Relaxed structures: PbCd4Te5

In PbCd4Te5, a fraction x of the Te atoms was replaced by Se. Every composition used one cell of 10 atoms with 5 of these sites, and the atoms and the lattice relaxed.

PbCd4Te5 (Imm2), relaxed in r2SCAN (our DFT code):
{"group": "Imm2", "cell": {"a": 4.666, "b": 24.188, "c": 6.65}, "sites": [["Cd", "4d", 0, 0.2063, 0.0073], ["Cd", "4d", 0, 0.3934, 0.9989], ["Pb", "2a", 0, 0, 0.0013], ["Te", "2b", 0, 0.5, 0.195], ["Te", "4d", 0, 0.1113, 0.2576], ["Te", "4d", 0, 0.3005, 0.2617]]}

PbCd4Te5 (Imm2), relaxed in GAM (VASP):
{"group": "Imm2", "cell": {"a": 4.821, "b": 24.791, "c": 6.867}, "sites": [["Cd", "4d", 0, 0.2047, 0.9927], ["Cd", "4d", 0, 0.3933, 0.0016], ["Pb", "2a", 0, 0, 0.0025], ["Te", "2b", 0, 0.5, 0.7993], ["Te", "4d", 0, 0.1097, 0.7419], ["Te", "4d", 0, 0.2999, 0.7392]]}

PbCd4Te5 (Imm2), relaxed in LDA (CP2K):
{"group": "Imm2", "cell": {"a": 4.583, "b": 23.785, "c": 6.52}, "sites": [["Cd", "4d", 0, 0.2064, 0.0071], ["Cd", "4d", 0, 0.394, 0.9991], ["Pb", "2a", 0, 0, 0.0024], ["Te", "2b", 0, 0.5, 0.1992], ["Te", "4d", 0, 0.1107, 0.2555], ["Te", "4d", 0, 0.3008, 0.2612]]}

PbCd4Te4Se (Imm2), relaxed in PBEsol (our DFT code):
{"group": "Imm2", "cell": {"a": 4.639, "b": 23.001, "c": 6.579}, "sites": [["Cd", "4d", 0, 0.2042, 0.9902], ["Cd", "4d", 0, 0.3994, 0.9969], ["Pb", "2a", 0, 0, 0.0349], ["Se", "2b", 0, 0.5, 0.8002], ["Te", "4d", 0, 0.1058, 0.7368], ["Te", "4d", 0, 0.3022, 0.735]]}

PbCd4Te4Se (Imm2), relaxed in LDA (CP2K):
{"group": "Imm2", "cell": {"a": 4.612, "b": 22.782, "c": 6.524}, "sites": [["Cd", "4d", 0, 0.2037, 0.0097], ["Cd", "4d", 0, 0.3999, 0.0034], ["Pb", "2a", 0, 0, 0.9632], ["Se", "2b", 0, 0.5, 0.2048], ["Te", "4d", 0, 0.1045, 0.2621], ["Te", "4d", 0, 0.3022, 0.2645]]}

PbCd4Te2Se3 (Cm), relaxed in GAM (VASP):
{"group": "Cm", "cell": {"a": 23.994, "b": 4.666, "c": 6.66, "beta": 103.25}, "sites": [["Cd", "2a", 0.1054, 0.5, 0.6067], ["Cd", "2a", 0.2037, 0, 0.2161], ["Cd", "2a", 0.2968, 0.5, 0.7639], ["Cd", "2a", 0.399, 0, 0.3976], ["Pb", "2a", 0.4896, 0.5, 0.0169], ["Se", "2a", 0.0056, 0.5, 0.3006], ["Se", "2a", 0.2005, 0.5, 0.4435], ["Se", "2a", 0.3924, 0.5, 0.6083], ["Te", "2a", 0.1043, 0, 0.8666], ["Te", "2a", 0.3027, 0, 0.0325]]}

PbCd4Te2Se3 (Cm), relaxed in LDA (CP2K):
{"group": "Cm", "cell": {"a": 21.901, "b": 4.46, "c": 6.416, "beta": 101.18}, "sites": [["Cd", "2a", 0.1046, 0.5, 0.6304], ["Cd", "2a", 0.2006, 0, 0.2214], ["Cd", "2a", 0.3001, 0.5, 0.7547], ["Cd", "2a", 0.4015, 0, 0.3784], ["Pb", "2a", 0.4763, 0.5, 0.0325], ["Se", "2a", 0.0147, 0.5, 0.2924], ["Se", "2a", 0.2016, 0.5, 0.4477], ["Se", "2a", 0.3995, 0.5, 0.5891], ["Te", "2a", 0.0972, 0, 0.8838], ["Te", "2a", 0.3038, 0, 0.0221]]}

PbCd4TeSe4 (Cm), relaxed in PBEsol (our DFT code) (doubtful: two programs disagree under PBEsol):
{"group": "Cm", "cell": {"a": 22.85, "b": 4.413, "c": 6.323, "beta": 102.9}, "sites": [["Cd", "2a", 0.1014, 0.5, 0.6153], ["Cd", "2a", 0.2044, 0, 0.2483], ["Cd", "2a", 0.301, 0.5, 0.7914], ["Cd", "2a", 0.3938, 0, 0.3635], ["Pb", "2a", 0.0053, 0, 0.9864], ["Se", "2a", 0.1063, 0, 0.395], ["Se", "2a", 0.3032, 0, 0.5587], ["Se", "2a", 0.3941, 0.5, 0.1291], ["Se", "2a", 0.4907, 0, 0.6871], ["Te", "2a", 0.1998, 0.5, 0.9727]]}

PbCd4TeSe4 (Cm), relaxed in LDA (CP2K):
{"group": "Cm", "cell": {"a": 21.814, "b": 4.38, "c": 6.344, "beta": 101.17}, "sites": [["Cd", "2a", 0.0999, 0.5, 0.6332], ["Cd", "2a", 0.2002, 0, 0.2537], ["Cd", "2a", 0.3048, 0.5, 0.7861], ["Cd", "2a", 0.3955, 0, 0.3454], ["Pb", "2a", 0.0142, 0, 0.9728], ["Se", "2a", 0.0995, 0, 0.4112], ["Se", "2a", 0.3022, 0, 0.5512], ["Se", "2a", 0.4005, 0.5, 0.1158], ["Se", "2a", 0.4832, 0, 0.6967], ["Te", "2a", 0.2, 0.5, 0.9812]]}

PbCd4Se5 (Imm2), relaxed in GAM (VASP):
{"group": "Imm2", "cell": {"a": 4.514, "b": 23.206, "c": 6.414}, "sites": [["Cd", "4d", 0, 0.2047, 0.0071], ["Cd", "4d", 0, 0.3931, 0.9984], ["Pb", "2a", 0, 0, 0.9975], ["Se", "2b", 0, 0.5, 0.199], ["Se", "4d", 0, 0.11, 0.2588], ["Se", "4d", 0, 0.2999, 0.261]]}
